Computed properties of MgPb4S3Se2 (I4/mmm)

The starting structure is that of PbS (Fm-3m), with 2/5 of the S replaced by Se and 1/5 of the Pb replaced by Mg in one ordered arrangement.

We optimised the atoms and lattice with plane-wave HSE06 in our DFT code, keeping the symmetry. We then ran r2SCAN+rVV10+SOC (our DFT code) and the hybrid HISS+SOC (our DFT code) on the result. For comparison we relaxed it with r2SCAN (our DFT code).

Computing times, on virtual CPUs of a shared AMD EPYC server
Method | k-points | One run
HSE06 (our DFT code) | 6×6×6 | 46 s on 8 CPUs
r2SCAN (our DFT code) | 6×6×6 | 53 s on 1 CPU
MS-PBEl (VASP) | 6×6×6 | not given
r2SCAN+rVV10+SOC (our DFT code) | 6×6×6 | 53 s on 2 CPUs
HISS+SOC (our DFT code) | 3×3×3 | 1.8 min on 4 CPUs
One run is the wall time to compute the 10-atom cell from scratch, at fixed geometry with those k-points, plus any analysis of its bands, orbitals and charges, which differs between methods.

A machine-learned potential finds that this structure, once disturbed, distorts and gains at least 23 meV per atom. The formation energy's elemental references include the S8 molecule. HISS is a doubly range-separated hybrid on PBE, with exact exchange only at middle range.

The crystal is tetragonal, I4/mmm (No. 139), with a = 4.239 Å, c = 29.662 Å. Its sites are Mg 2a (0, 0, 0); S 4e (0, 0, 0.0842), 2b (0, 0, 1/2); Se 4e (0, 0, 0.2973); Pb 4e (0, 0, 0.1982), 4e (0, 0, 0.4089). Mg has 6 S at 2.50 to 3.00 Å.

Property | Method and value
Band gap (eV) | HSE06 gives 1.42, r2SCAN gives 1.22, r2SCAN+rVV10+SOC gives 0.66, HISS+SOC gives 0.97
Formation energy (eV/atom) | HSE06 gives −0.720, r2SCAN gives −0.817
Volume per atom (Å³) | HSE06 gives 26.64, r2SCAN gives 26.63
Harmonic-mean electron mass (m_e) | r2SCAN gives 0.319
Harmonic-mean hole mass (m_e) | r2SCAN gives 0.20

Local-orbital rev-vdW-DF2 in the program CP2K disagrees on the harmonic-mean electron mass, giving 0.184 m_e.

At 0 K, PBEsol in our DFT code finds it unstable, with imaginary vibration at the zone centre (down to 127i cm⁻¹).